Relaxed structures: UCoO4

In UCoO4, one Co atom in 4 was replaced by Cr, Fe or In. All runs used one cell of 24 atoms, in which the atoms and the lattice relaxed.

UCoO4 (Imma), spin-polarized, relaxed in PBEsol (VASP):
{"group": "Imma", "cell": {"a": 6.476, "b": 6.831, "c": 6.276}, "sites": [["Co", "4b", 0, 0, 0.5], ["O", "8h", 0, 0.0399, 0.8012], ["O", "8i", 0.1917, 0.25, 0.455], ["U", "4e", 0, 0.25, 0.0615]]}

UCoO4 (Imma), spin-polarized, relaxed in r2SCAN (our DFT code):
{"group": "Imma", "cell": {"a": 6.485, "b": 6.96, "c": 6.428}, "sites": [["Co", "4b", 0, 0, 0.5], ["O", "8h", 0, 0.027, 0.8023], ["O", "8i", 0.198, 0.25, 0.4666], ["U", "4e", 0, 0.25, 0.0381]]}

Cr substituting for Co in UCoO4 (Imma), 1 in 4, spin-polarized, relaxed in PBEsol (VASP):
{"group": "P2/m", "cell": {"a": 6.264, "b": 6.518, "c": 6.751, "beta": 90.42}, "sites": [["Co", "1d", 0.5, 0, 0], ["Co", "1f", 0, 0.5, 0.5], ["Co", "1g", 0.5, 0, 0.5], ["Cr", "1b", 0, 0.5, 0], ["O", "2m", 0.1949, 0, 0.4554], ["O", "2m", 0.1967, 0, 0.0456], ["O", "2n", 0.3, 0.5, 0.4548], ["O", "2n", 0.3017, 0.5, 0.0451], ["O", "4o", 0.0467, 0.3154, 0.768], ["O", "4o", 0.4492, 0.1909, 0.7481], ["U", "2m", 0.0733, 0, 0.7522], ["U", "2n", 0.4321, 0.5, 0.7476]]}

Cr substituting for Co in UCoO4 (Imma), 1 in 4, spin-polarized, relaxed in r2SCAN (our DFT code):
{"group": "P2/m", "cell": {"a": 6.44, "b": 6.525, "c": 6.899, "beta": 90.12}, "sites": [["Co", "1d", 0.5, 0, 0], ["Co", "1f", 0, 0.5, 0.5], ["Co", "1g", 0.5, 0, 0.5], ["Cr", "1b", 0, 0.5, 0], ["O", "2m", 0.1976, 0, 0.4688], ["O", "2m", 0.1991, 0, 0.0283], ["O", "2n", 0.3014, 0.5, 0.0316], ["O", "2n", 0.3014, 0.5, 0.4695], ["O", "4o", 0.0363, 0.3124, 0.7671], ["O", "4o", 0.4645, 0.2002, 0.7488], ["U", "2m", 0.0382, 0, 0.7517], ["U", "2n", 0.4554, 0.5, 0.7488]]}

Fe substituting for Co in UCoO4 (Imma), 1 in 4, spin-polarized, relaxed in PBEsol (VASP):
{"group": "P2/m", "cell": {"a": 6.295, "b": 6.487, "c": 6.828, "beta": 90.5}, "sites": [["Co", "1d", 0.5, 0, 0], ["Co", "1f", 0, 0.5, 0.5], ["Co", "1g", 0.5, 0, 0.5], ["Fe", "1b", 0, 0.5, 0], ["O", "2m", 0.1977, 0, 0.4603], ["O", "2m", 0.1985, 0, 0.0403], ["O", "2n", 0.3008, 0.5, 0.4587], ["O", "2n", 0.3016, 0.5, 0.0382], ["O", "4o", 0.0468, 0.3097, 0.7509], ["O", "4o", 0.4555, 0.1926, 0.7492], ["U", "2m", 0.0617, 0, 0.7505], ["U", "2n", 0.44, 0.5, 0.748]]}

Fe substituting for Co in UCoO4 (Imma), 1 in 4, spin-polarized, relaxed in r2SCAN (our DFT code):
{"group": "P2/m", "cell": {"a": 6.442, "b": 6.494, "c": 6.963, "beta": 90.27}, "sites": [["Co", "1d", 0.5, 0, 0], ["Co", "1f", 0, 0.5, 0.5], ["Co", "1g", 0.5, 0, 0.5], ["Fe", "1b", 0, 0.5, 0], ["O", "2m", 0.1974, 0, 0.4735], ["O", "2m", 0.1984, 0, 0.027], ["O", "2n", 0.3008, 0.5, 0.026], ["O", "2n", 0.3021, 0.5, 0.4724], ["O", "4o", 0.0337, 0.303, 0.7497], ["O", "4o", 0.4668, 0.1988, 0.7495], ["U", "2m", 0.037, 0, 0.7503], ["U", "2n", 0.4624, 0.5, 0.7487]]}
